Computed properties of AlGa2Si3P3 (Cm)

This crystal was modelled from AlSiP (R3m) by replacing 66.7% of the Al by Ga in an ordered pattern.

The geometry is from HSE06 (our DFT code, 420 eV cutoff) under symmetry constraints. Values from r2SCAN (our DFT code) and the machine-learned potential PET-OMat-S follow a separate relaxation.

Computing times, on virtual CPUs of a shared AMD EPYC server
Method | k-points | One run
HSE06 (our DFT code) | 4×4×2 | 96 s on 2 CPUs
HSE06 (VASP) | 3×3×2 | not given
r2SCAN (our DFT code) | 4×4×2 | 64 s on 1 CPU
r2SCAN+D4 (our DFT code) | 4×4×2 | 36 s on 1 CPU
DD-RSH-CAM (VASP) | 2×2×1 | not given
PET-OMat-S | n/a | under 1 s on 1 CPU
One run is the wall time to compute the 18-atom cell from scratch, at fixed geometry with those k-points, plus any analysis of its bands, orbitals and charges, which differs between methods. One run of DD-RSH-CAM (VASP) leaves out the run for its permittivity. Semilocal runs correct the energies, forces and stresses of HSE06 (VASP) for a coarse k-mesh, and a single run's time leaves them out.

The formation energy's elemental references include orthorhombic P.

data_AlGa2Si3P3
_symmetry_space_group_name_H-M 'Cm'
_symmetry_Int_Tables_number 8
_cell_length_a 6.668
_cell_length_b 11.551
_cell_length_c 9.774
_cell_angle_alpha 90
_cell_angle_beta 103.16
_cell_angle_gamma 90
loop_
_atom_site_label
_atom_site_fract_x
_atom_site_fract_y
_atom_site_fract_z
Ga1 0.3343 0.3333 0.0029
Al1 0.3324 0 0.9981
Ga2 0.389 0.1668 0.6666
Al2 0.8882 0 0.6663
Si1 0.1135 0.3335 0.3411
Si2 0.1147 0 0.3412
Si3 0.4201 0.3334 0.2597
Si4 0.4199 0 0.2588
P1 0.1934 0.3333 0.5801
P2 0.1932 0 0.5804
P3 0.4716 0.1671 0.9137
P4 0.9699 0 0.9133

At 0 K, PBEsol in our DFT code finds no imaginary vibration at the zone centre.

Method | Band gap (eV) | Formation energy (eV/atom) | Volume per atom (Å³) | Bulk modulus (GPa)
HSE06 | 1.70 | −0.354 | 20.36 | n/a
r2SCAN | 1.31 | −0.360 | 20.32 | n/a
PET-OMat-S | n/a | −0.297 | 20.76 | 80

In HSE06 the gap is indirect; the valence edge is mainly Si p and P p.